Relaxed structures: NaTlO

In NaTlO, one Tl atom in 8 was replaced by Mn or Pb. All runs used one cell of 24 atoms, in which the atoms and the lattice relaxed.

NaTlO (Pmmn), relaxed in r2SCAN:
{"group": "Pmmn", "origin": 2, "cell": {"a": 3.462, "b": 4.502, "c": 7.79}, "sites": [["Na", "2a", 0.25, 0.25, 0.0614], ["O", "2b", 0.25, 0.75, 0.1429], ["Tl", "2a", 0.25, 0.25, 0.6484]]}

NaTlO (Pmmn), relaxed in PBEsol:
{"group": "Pmmn", "origin": 2, "cell": {"a": 3.436, "b": 4.574, "c": 7.418}, "sites": [["Na", "2a", 0.25, 0.25, 0.07], ["O", "2b", 0.25, 0.75, 0.1469], ["Tl", "2a", 0.25, 0.25, 0.635]]}

Mn substituting for Tl in NaTlO (Pmmn), 1 in 8, spin-polarized, relaxed in r2SCAN:
{"group": "Fmm2", "cell": {"a": 9.261, "b": 13.633, "c": 14.188}, "sites": [["Mn", "4a", 0, 0, 0.3406], ["Na", "4a", 0, 0, 0.0374], ["Na", "4a", 0, 0, 0.5473], ["Na", "8c", 0, 0.2457, 0.5355], ["Na", "16e", 0.2488, 0.1249, 0.9613], ["O", "8b", 0.25, 0.25, 0.0751], ["O", "8c", 0, 0.1163, 0.4165], ["O", "8c", 0, 0.1255, 0.9287], ["O", "8d", 0.2471, 0, 0.5708], ["Tl", "4a", 0, 0, 0.8127], ["Tl", "8c", 0, 0.243, 0.8068], ["Tl", "16e", 0.2273, 0.1217, 0.1875]]}

Mn substituting for Tl in NaTlO (Pmmn), 1 in 8, spin-polarized, relaxed in PBEsol:
{"group": "Fmm2", "cell": {"a": 9.267, "b": 13.654, "c": 14.07}, "sites": [["Mn", "4a", 0, 0, 0.3526], ["Na", "4a", 0, 0, 0.038], ["Na", "4a", 0, 0, 0.5568], ["Na", "8c", 0, 0.2476, 0.5356], ["Na", "16e", 0.2477, 0.1246, 0.959], ["O", "8b", 0.25, 0.25, 0.0731], ["O", "8c", 0, 0.1174, 0.416], ["O", "8c", 0, 0.1255, 0.9252], ["O", "8d", 0.2496, 0, 0.5723], ["Tl", "4a", 0, 0, 0.8112], ["Tl", "8c", 0, 0.2444, 0.803], ["Tl", "16e", 0.2351, 0.1229, 0.1888]]}

Pb substituting for Tl in NaTlO (Pmmn), 1 in 8, spin-polarized, relaxed in r2SCAN:
{"group": "Fmm2", "cell": {"a": 8.946, "b": 13.831, "c": 15.858}, "sites": [["Na", "4a", 0, 0, 0.0284], ["Na", "4a", 0, 0, 0.5385], ["Na", "8c", 0, 0.2488, 0.5289], ["Na", "16e", 0.2484, 0.1239, 0.9695], ["O", "8b", 0.25, 0.25, 0.0685], ["O", "8c", 0, 0.1181, 0.431], ["O", "8c", 0, 0.1275, 0.9275], ["O", "8d", 0.2469, 0, 0.0714], ["Pb", "4a", 0, 0, 0.3362], ["Tl", "4a", 0, 0, 0.8243], ["Tl", "8c", 0, 0.2477, 0.8243], ["Tl", "16e", 0.2459, 0.1256, 0.6729]]}

Pb substituting for Tl in NaTlO (Pmmn), 1 in 8, spin-polarized, relaxed in PBEsol:
{"group": "Fmm2", "cell": {"a": 9.112, "b": 13.749, "c": 14.961}, "sites": [["Na", "4a", 0, 0, 0.0331], ["Na", "4a", 0, 0, 0.5429], ["Na", "8c", 0, 0.2489, 0.5338], ["Na", "16e", 0.2484, 0.1243, 0.9651], ["O", "8b", 0.25, 0.25, 0.0714], ["O", "8c", 0, 0.1173, 0.4276], ["O", "8c", 0, 0.1276, 0.9251], ["O", "8d", 0.2464, 0, 0.0739], ["Pb", "4a", 0, 0, 0.3263], ["Tl", "4a", 0, 0, 0.8174], ["Tl", "8c", 0, 0.2484, 0.8162], ["Tl", "16e", 0.2436, 0.1254, 0.681]]}
